Relaxed structures: AlN

In AlN, one N atom in 16 was replaced by C, O or Se. All runs used one cell of 32 atoms, in which the atoms and the lattice relaxed.

Se substituting for N in AlN (Fm-3m), 1 in 16, relaxed in PBEsol (Quantum ESPRESSO):
{"group": "Im-3m", "cell": {"a": 8.318}, "sites": [["Al", "8c", 0.25, 0.25, 0.25], ["Al", "12d", 0, 0.25, 0.5], ["Al", "12e", 0, 0, 0.2752], ["N", "6b", 0, 0, 0.5], ["N", "24h", 0, 0.254, 0.254], ["Se", "2a", 0, 0, 0]]}
